Tetragonal Ta5NbRu2 from first principles

Ta5NbRu2 was modelled from Ta3Ru (P4/mmm) by replacing 16.7% of the Ta by Nb in an ordered pattern.

Method
The geometry is from r2SCAN (500 eV cutoff) under symmetry constraints. Values from the hybrid HISS and PBEsol follow a separate relaxation.

Computing times, on virtual CPUs of a shared AMD EPYC server
Method | k-points | One run
r2SCAN | 8×8×8 | 59 s on 1 CPU
PBEsol | 8×8×8 | 29 s on 1 CPU
r2SCAN+SOC | 8×8×8 | 65 s on 2 CPUs
HISS | 7×7×7 | 37 s on 8 CPUs
One run is the wall time to compute the 8-atom cell from scratch, at fixed geometry with those k-points, plus any analysis of its bands, orbitals and charges, which differs between methods.

HISS tends to make a metal's bands too wide and its moments too large, so a GGA is often nearer to measurement. HISS is a doubly range-separated hybrid on PBE, with exact exchange only at middle range. The density of states is a broadened average over interpolated bands, and can be 20% or more from the value at the Fermi level itself.

Properties
Property | Method and value
Formation energy (eV/atom) | r2SCAN gives −0.303, PBEsol gives −0.258
Volume per atom (Å³) | r2SCAN gives 16.79, HISS gives 16.68, PBEsol gives 16.49
Bulk modulus (GPa) | HISS gives 253, PBEsol gives 240
Density of states within 0.4 eV of E_F (states/eV per atom) | r2SCAN gives 0.52, HISS gives 0.34, PBEsol gives 0.58
Shear modulus (GPa) | HISS gives 122, PBEsol gives 97
Debye temperature from elasticity (K) | HISS gives 372, PBEsol gives 332

It has no band gap in r2SCAN, and the states at the Fermi level are mainly Ta d and Ru d. It has none in HISS either.

Stability
At 0 K, r2SCAN finds no imaginary vibration at the zone centre. Its r2SCAN energy of mixing from Ta3Ru and Nb3Ru in the P4/mmm structure is −8 meV/atom.

Structure
data_Ta5NbRu2
_symmetry_space_group_name_H-M 'I4/mmm'
_symmetry_Int_Tables_number 139
_cell_length_a 4.532
_cell_length_b 4.532
_cell_length_c 13.081
_cell_angle_alpha 90
_cell_angle_beta 90
_cell_angle_gamma 90
loop_
_atom_site_label
_atom_site_fract_x
_atom_site_fract_y
_atom_site_fract_z
Ru1 0 0 0.2501
Nb1 0 0 0
Ta1 0 0 0.5
Ta2 0 0.5 0.1284